Relaxed structures: Ga8Se5S3

In Ga8Se5S3, every Ga atom was replaced by Al or In. Each began in the structure of Ga8Se5S3, and the atoms and the lattice relaxed within its symmetry.

Al8Se5S3 (P3m1), relaxed in r2SCAN+D3(BJ):
{"group": "P3m1", "cell": {"a": 3.673, "c": 32.455}, "sites": [["Al", "1b", "1/3", "2/3", 0.088], ["Al", "1b", "1/3", "2/3", 0.1675], ["Al", "1b", "1/3", "2/3", 0.5839], ["Al", "1b", "1/3", "2/3", 0.6633], ["Al", "1c", "2/3", "1/3", 0.3278], ["Al", "1c", "2/3", "1/3", 0.4072], ["Al", "1c", "2/3", "1/3", 0.8401], ["Al", "1c", "2/3", "1/3", 0.9194], ["S", "1b", "1/3", "2/3", 0.2974], ["S", "1c", "2/3", "1/3", 0.0576], ["S", "1c", "2/3", "1/3", 0.1979], ["Se", "1b", "1/3", "2/3", 0.4434], ["Se", "1b", "1/3", "2/3", 0.8039], ["Se", "1b", "1/3", "2/3", 0.9555], ["Se", "1c", "2/3", "1/3", 0.5478], ["Se", "1c", "2/3", "1/3", 0.6994]]}

Al8Se5S3 (P3m1), relaxed in PBE+D3(BJ):
{"group": "P3m1", "cell": {"a": 3.661, "c": 32.199}, "sites": [["Al", "1b", "1/3", "2/3", 0.0877], ["Al", "1b", "1/3", "2/3", 0.1676], ["Al", "1b", "1/3", "2/3", 0.5838], ["Al", "1b", "1/3", "2/3", 0.6634], ["Al", "1c", "2/3", "1/3", 0.3279], ["Al", "1c", "2/3", "1/3", 0.4076], ["Al", "1c", "2/3", "1/3", 0.8397], ["Al", "1c", "2/3", "1/3", 0.9193], ["S", "1b", "1/3", "2/3", 0.2964], ["S", "1c", "2/3", "1/3", 0.0562], ["S", "1c", "2/3", "1/3", 0.199], ["Se", "1b", "1/3", "2/3", 0.4451], ["Se", "1b", "1/3", "2/3", 0.8022], ["Se", "1b", "1/3", "2/3", 0.9567], ["Se", "1c", "2/3", "1/3", 0.5463], ["Se", "1c", "2/3", "1/3", 0.7009]]}

In8Se5S3 (P3m1), relaxed in r2SCAN+D3(BJ):
{"group": "P3m1", "cell": {"a": 3.966, "c": 33.401}, "sites": [["In", "1b", "1/3", "2/3", 0.0861], ["In", "1b", "1/3", "2/3", 0.1697], ["In", "1b", "1/3", "2/3", 0.5819], ["In", "1b", "1/3", "2/3", 0.6652], ["In", "1c", "2/3", "1/3", 0.3258], ["In", "1c", "2/3", "1/3", 0.4093], ["In", "1c", "2/3", "1/3", 0.838], ["In", "1c", "2/3", "1/3", 0.9213], ["S", "1b", "1/3", "2/3", 0.2927], ["S", "1c", "2/3", "1/3", 0.0528], ["S", "1c", "2/3", "1/3", 0.2028], ["Se", "1b", "1/3", "2/3", 0.448], ["Se", "1b", "1/3", "2/3", 0.7992], ["Se", "1b", "1/3", "2/3", 0.96], ["Se", "1c", "2/3", "1/3", 0.5432], ["Se", "1c", "2/3", "1/3", 0.704]]}

In8Se5S3 (P3m1), relaxed in PBE+D3(BJ):
{"group": "P3m1", "cell": {"a": 3.977, "c": 33.056}, "sites": [["In", "1b", "1/3", "2/3", 0.0853], ["In", "1b", "1/3", "2/3", 0.1701], ["In", "1b", "1/3", "2/3", 0.5814], ["In", "1b", "1/3", "2/3", 0.6658], ["In", "1c", "2/3", "1/3", 0.3255], ["In", "1c", "2/3", "1/3", 0.4101], ["In", "1c", "2/3", "1/3", 0.8372], ["In", "1c", "2/3", "1/3", 0.9216], ["S", "1b", "1/3", "2/3", 0.2915], ["S", "1c", "2/3", "1/3", 0.0512], ["S", "1c", "2/3", "1/3", 0.2041], ["Se", "1b", "1/3", "2/3", 0.45], ["Se", "1b", "1/3", "2/3", 0.7973], ["Se", "1b", "1/3", "2/3", 0.9614], ["Se", "1c", "2/3", "1/3", 0.5415], ["Se", "1c", "2/3", "1/3", 0.7057]]}

Al8Se5S3 (P3m1), held on the lattice of Ga8Se5S3, relaxed in r2SCAN+D3(BJ):
{"group": "P3m1", "cell": {"a": 3.688, "c": 31.796}, "sites": [["Al", "1b", "1/3", "2/3", 0.0874], ["Al", "1b", "1/3", "2/3", 0.1682], ["Al", "1b", "1/3", "2/3", 0.5833], ["Al", "1b", "1/3", "2/3", 0.6639], ["Al", "1c", "2/3", "1/3", 0.3271], ["Al", "1c", "2/3", "1/3", 0.4078], ["Al", "1c", "2/3", "1/3", 0.8393], ["Al", "1c", "2/3", "1/3", 0.92], ["S", "1b", "1/3", "2/3", 0.2965], ["S", "1c", "2/3", "1/3", 0.0567], ["S", "1c", "2/3", "1/3", 0.1988], ["Se", "1b", "1/3", "2/3", 0.4444], ["Se", "1b", "1/3", "2/3", 0.8028], ["Se", "1b", "1/3", "2/3", 0.9565], ["Se", "1c", "2/3", "1/3", 0.5467], ["Se", "1c", "2/3", "1/3", 0.7005]]}

Al8Se5S3 (P3m1), held on the lattice of Ga8Se5S3, relaxed in PBE+D3(BJ):
{"group": "P3m1", "cell": {"a": 3.704, "c": 31.517}, "sites": [["Al", "1b", "1/3", "2/3", 0.0872], ["Al", "1b", "1/3", "2/3", 0.1685], ["Al", "1b", "1/3", "2/3", 0.583], ["Al", "1b", "1/3", "2/3", 0.6641], ["Al", "1c", "2/3", "1/3", 0.3268], ["Al", "1c", "2/3", "1/3", 0.408], ["Al", "1c", "2/3", "1/3", 0.8392], ["Al", "1c", "2/3", "1/3", 0.9203], ["S", "1b", "1/3", "2/3", 0.2955], ["S", "1c", "2/3", "1/3", 0.0559], ["S", "1c", "2/3", "1/3", 0.1997], ["Se", "1b", "1/3", "2/3", 0.4454], ["Se", "1b", "1/3", "2/3", 0.8017], ["Se", "1b", "1/3", "2/3", 0.9577], ["Se", "1c", "2/3", "1/3", 0.5455], ["Se", "1c", "2/3", "1/3", 0.7015]]}
